Relaxed structures: W2MoReS8

One point defect at a time was put into W2MoReS8: W vacancy (site 1 of 2); W vacancy (site 2 of 2); Mo interstitial. The perfect cell has 24 atoms. Its lattice was held, and the atoms relaxed.

A neutral W vacancy (site 1 of 2) in W2MoReS8 (Pmm2), 24-atom cell, relaxed in PBE+D3(BJ):
{"group": "Amm2", "cell": {"a": 12.107, "b": 6.277, "c": 10.922}, "sites": [["Mo", "4e", 0.5, 0.2449, 0.339], ["Re", "2b", 0.5, 0, 0.0816], ["Re", "2b", 0.5, 0, 0.5725], ["S", "4c", 0.1262, 0, 0.0832], ["S", "4c", 0.1288, 0, 0.5826], ["S", "4c", 0.3649, 0, 0.4157], ["S", "4c", 0.3695, 0, 0.9182], ["S", "8f", 0.1287, 0.2479, 0.334], ["S", "8f", 0.3733, 0.2467, 0.6662], ["W", "2a", 0, 0, 0.911], ["W", "4d", 0, 0.2413, 0.6699]]}

A neutral W vacancy (site 2 of 2) in W2MoReS8 (Pmm2), 24-atom cell, relaxed in PBE+D3(BJ) (doubtful: the cells may differ in a second way, such as a distortion that only some of them made, so their differences needn't come from the stated change):
{"group": "Amm2", "cell": {"a": 12.107, "b": 6.277, "c": 10.922}, "sites": [["Mo", "2b", 0.5, 0, 0.0767], ["Mo", "2b", 0.5, 0, 0.582], ["Re", "4e", 0.5, 0.2293, 0.834], ["S", "4c", 0.126, 0, 0.0852], ["S", "4c", 0.1294, 0, 0.5847], ["S", "4c", 0.3628, 0, 0.9164], ["S", "4c", 0.3756, 0, 0.4087], ["S", "8f", 0.1285, 0.2472, 0.3362], ["S", "8f", 0.371, 0.2495, 0.1664], ["W", "2a", 0, 0, 0.9129], ["W", "4d", 0, 0.2404, 0.6716]]}

A neutral Mo interstitial in W2MoReS8 (Pmm2), 24-atom cell, relaxed in PBE+D3(BJ):
25
Lattice="-6.2766 0 0 3.1383 0 5.4612 0 12.1074 0" pbc="T T T"
Re -6.1 6.141 0.065
Re -3.315 6.141 0.065
S -1.569 7.76 0.737
S -1.569 4.676 0.83
S -4.707 4.428 0.881
S -4.707 7.858 0.883
S -3.13 1.712 1.78
S -0.008 1.712 1.78
S -3.16 10.656 1.766
S 0.022 10.656 1.766
Mo -4.707 6.131 2.533
W -4.707 0.144 2.71
W -1.569 0.14 2.69
Mo -1.569 6.175 2.695
Mo -1.569 9.072 2.705
S -3.145 4.641 3.639
S 0.007 4.641 3.639
S -3.222 7.722 3.665
S 0.083 7.722 3.665
S -1.569 1.709 4.5
S 1.569 1.745 4.507
S -1.569 10.658 4.534
S 1.569 10.659 4.505
W -3.159 0.142 5.408
W 0.02 0.142 5.408
